CaNi2Se4 (Fd-3m)

CaNi2Se4 was derived from CaMn2Se4 (Fd-3m; itself made from ZnMn2Se4 by substitution) by replacing Mn by Ni.

Structure relaxed by PBE in our DFT code. Also run on that structure: r2SCAN (our DFT code) and PBEsol (VASP). Relaxed separately: the machine-learned potential MACE-MPA-0.

Computing times, on virtual CPUs of a shared Intel Xeon (Granite Rapids) server
Method | k-points | One run
PBE (our DFT code) | 5×5×5 | 2 min on 1 CPU
PBEsol (VASP) | 5×5×5 | not given
r2SCAN (our DFT code) | 5×5×5 | 3.5 min on 2 CPUs
MACE-MPA-0 | n/a | 1.1 s on 1 CPU
One run is the wall time to compute the 14-atom cell from scratch, at fixed geometry with those k-points, plus any analysis of its bands, orbitals and charges, which differs between methods.

The density of states is a broadened average over interpolated bands, and can be 20% or more from the value at the Fermi level itself. The spins were started parallel, and another order may lie lower.

{"space_group": "Fd-3m (No. 227, origin choice 1)", "abc_angstrom": [10.837, 10.837, 10.837], "angles": [90, 90, 90], "sites": [["Ca", "8a", 0, 0, 0], ["Ni", "16d", 0.125, 0.125, 0.625], ["Se", "32e", 0.1031, 0.1031, 0.3969]]}

Property | Method and value
Formation energy (eV/atom) | PBE gives −0.487, MACE-MPA-0 gives −0.480
Spin moment per atom (μB) | PBE gives 0.24, r2SCAN gives 0.29, PBEsol gives 0.15
Volume per atom (Å³) | PBE gives 22.73, MACE-MPA-0 gives 22.64
Bulk modulus (GPa) | MACE-MPA-0 gives 61
Density of states within 0.4 eV of E_F (states/eV per atom) | PBE gives 0.72, r2SCAN gives 0.49, PBEsol gives 0.80

It has no band gap in PBE, and the states at the Fermi level are mainly Ni d and Se p.

At 0 K, MACE-MPA-0 finds no imaginary vibration at the zone centre.